Relaxed structures: HfMoN2

The amount of Zr in HfMoN2 was varied, by putting it in place of one Hf atom in cells of 36 and 16 atoms. In each cell the atoms and the lattice relaxed.

Zr substituting for Hf in HfMoN2 (P-6m2), 11.1% Zr, relaxed in r2SCAN (VASP):
{"group": "R3m", "cell": {"a": 8.847, "c": 17.417}, "sites": [["Hf", "3a", 0, 0, 0.3334], ["Hf", "3a", 0, 0, 0.6667], ["Hf", "18c", 0.0001, 0.3331, 0.3333], ["Mo", "3a", 0, 0, 0.1668], ["Mo", "3a", 0, 0, 0.5], ["Mo", "3a", 0, 0, 0.8332], ["Mo", "18c", 0.0002, 0.3334, 0.1667], ["N", "9b", 0.1087, 0.5543, 0.5762], ["N", "9b", 0.1087, 0.5544, 0.7571], ["N", "9b", 0.111, 0.5555, 0.2438], ["N", "9b", 0.1111, 0.5555, 0.4228], ["N", "9b", 0.1111, 0.2222, 0.2438], ["N", "9b", 0.1111, 0.5556, 0.0897], ["Zr", "3a", 0, 0, 0]]}

Zr substituting for Hf in HfMoN2 (P-6m2), 11.1% Zr, relaxed in PBEsol (VASP):
{"group": "R3m", "cell": {"a": 8.789, "c": 17.313}, "sites": [["Hf", "3a", 0, 0, 0.6667], ["Hf", "3a", 0, 0, 0], ["Hf", "18c", 0, 0.3331, 0.6667], ["Mo", "3a", 0, 0, 0.1666], ["Mo", "3a", 0, 0, 0.5], ["Mo", "3a", 0, 0, 0.8333], ["Mo", "18c", 0.0002, 0.3334, 0.5], ["N", "9b", 0.1089, 0.5545, 0.9098], ["N", "9b", 0.109, 0.5545, 0.0902], ["N", "9b", 0.1111, 0.2221, 0.5773], ["N", "9b", 0.1111, 0.5555, 0.5773], ["N", "9b", 0.1111, 0.2222, 0.0894], ["N", "9b", 0.1111, 0.2222, 0.7562], ["Zr", "3a", 0, 0, 0.3333]]}

Zr substituting for Hf in HfMoN2 (P-6m2), 25% Zr, relaxed in r2SCAN (VASP):
{"group": "P-6m2", "cell": {"a": 5.903, "c": 5.814}, "sites": [["Hf", "3j", 0.3329, 0.1665, 0], ["Mo", "1d", "1/3", "2/3", 0.5], ["Mo", "3k", 0.3328, 0.1664, 0.5], ["N", "2i", "2/3", "1/3", 0.2689], ["N", "6n", 0.1651, 0.3302, 0.2712], ["Zr", "1c", "1/3", "2/3", 0]]}

Zr substituting for Hf in HfMoN2 (P-6m2), 25% Zr, relaxed in PBEsol (VASP):
{"group": "P-6m2", "cell": {"a": 5.865, "c": 5.777}, "sites": [["Hf", "3j", 0.1669, 0.3337, 0], ["Mo", "1f", "2/3", "1/3", 0.5], ["Mo", "3k", 0.1669, 0.3337, 0.5], ["N", "2g", 0, 0, 0.2684], ["N", "6n", 0.0027, 0.5014, 0.2704], ["Zr", "1e", "2/3", "1/3", 0]]}
